Relaxed structures: RbCl

In RbCl, a fraction x of the Rb atoms was replaced by Ag. Every composition used one cell of 8 atoms with 4 of these sites, and the atoms and the lattice relaxed.

Rb3AgCl4 (Pm-3m), unstable to distortion according to a learned potential, relaxed in LDA (VASP):
{"group": "Pm-3m", "cell": {"a": 6.14}, "sites": [["Ag", "1a", 0, 0, 0], ["Cl", "1b", 0.5, 0.5, 0.5], ["Cl", "3d", 0, 0, 0.5], ["Rb", "3c", 0, 0.5, 0.5]]}

RbAgCl2 (P4/mmm), relaxed in LDA (VASP):
{"group": "P4/mmm", "cell": {"a": 4.17, "c": 5.852}, "sites": [["Ag", "1a", 0, 0, 0], ["Cl", "1b", 0, 0, 0.5], ["Cl", "1c", 0.5, 0.5, 0], ["Rb", "1d", 0.5, 0.5, 0.5]]}

RbAg3Cl4 (Pm-3m), unstable to distortion according to a learned potential, relaxed in LDA (VASP):
{"group": "Pm-3m", "cell": {"a": 5.616}, "sites": [["Ag", "3d", 0, 0, 0.5], ["Cl", "1a", 0, 0, 0], ["Cl", "3c", 0, 0.5, 0.5], ["Rb", "1b", 0.5, 0.5, 0.5]]}
